Monoclinic Li2VCrO4 from first principles

The starting structure is Materials Project mp-753589.

Method
VASP relaxed the atoms and the lattice in PBE+U, with PBE PAW potentials (Li_sv, O, V_pv, Cr_pv), a 520 eV cutoff, Gaussian smearing of 0.05 eV, U = 3.25 eV on V d, U = 3.7 eV on Cr d and 5×5×5 k-points along the computed cell's own vectors. r2SCAN was run once at that geometry, with no U, from the same starting spins. Its potential for Cr has the 3p shell in the core. The spins are collinear and spin–orbit coupling is left out, so no moment has an orbital part. An atom's moment is the part within a sphere round it, so the atoms' moments needn't add up to the cell's. In a test, such moments on V to Ni lay typically 0.2 to 0.4 μB from measured ordered moments. In a test, a search of spin orders like the one below ended with antiparallel spins for three in four known antiferromagnets, and with parallel ones for seven in eight ferromagnets.

Computing times, on virtual CPUs of a shared server
Method | k-points | Work | Runs | Total CPU time
PBE+U (VASP) | 5×5×5 | 1 cell of 16 atoms, relaxed | 4 | 73 min
r2SCAN (VASP) | 5×5×5 | 1 cell of 16 atoms, fixed geometry | 1 | 36 min
A total includes any relaxation, mostly from another method's geometry, and further runs for band edges, spin states, other properties or references, whose cells and meshes can differ.

The PBE+U formation energy is against the pure elements, each relaxed by the same method but with no U on V or Cr. It includes the fitted corrections of Wang et al. (2021) that the Materials Project uses: −0.687 eV for each O, −1.700 eV for each V and −1.999 eV for each Cr. In a test on known compounds, such values lay typically 0.05 eV per atom from measured enthalpies, and over 0.18 in one case of ten. It doesn't show whether the crystal is stable against other compounds.

Structure
The crystal is monoclinic (C2/c). Its 16-atom cell in POSCAR format:
Li2VCrO4
1.0
5.1432 -2.9959 -0.0099
5.1432 2.9959 -0.0099
-1.6839 0 4.8667
Li O V Cr
4 8 2 2
Direct
0.8768 0.627 0.2574
0.373 0.1232 0.2426
0.627 0.8768 0.7574
0.1232 0.373 0.7426
0.5138 0.2577 0.0085
0.0089 0.7647 0.0075
0.7647 0.0089 0.5075
0.4862 0.7423 0.9915
0.9911 0.2353 0.9925
0.7423 0.4862 0.4915
0.2577 0.5138 0.5085
0.2353 0.9911 0.4925
0.3751 0.6249 0.25
0.6249 0.3751 0.75
0.8763 0.1237 0.25
0.1237 0.8763 0.75

Spin moments in μB, in the same order of atoms:
PBE+U: 0.00 0.00 0.00 0.00 −0.01 −0.01 −0.01 −0.01 −0.01 −0.01 −0.01 −0.01 1.89 1.89 2.96 2.96
r2SCAN: 0.00 0.00 0.00 0.00 0.00 0.02 0.02 0.00 0.02 0.00 0.00 0.02 1.85 1.85 2.90 2.90

Results
Net spin moment of the 16-atom cell: PBE+U gives 10.00 μB, r2SCAN gives 10.00 μB
Formation energy: PBE+U gives −2.445 eV/atom
Volume: PBE+U gives 9.37 Å³ per atom

In PBE+U the state given has parallel spins, and a gap at the computed k-points. Its spins started with sizes of 3 μB on V and 4 μB on Cr. The crystal was first relaxed from a start with parallel spins, and two other patterns of signs were then tried at that geometry. The first state is the one given. The nearest other had antiparallel spins that cancel, and lay 30 meV per atom of Cr or V above it. An order that wasn't tried may lie lower. The relaxation kept the symmetry of the atoms and their starting spins. Any distortions of under 0.02 Å were then averaged out.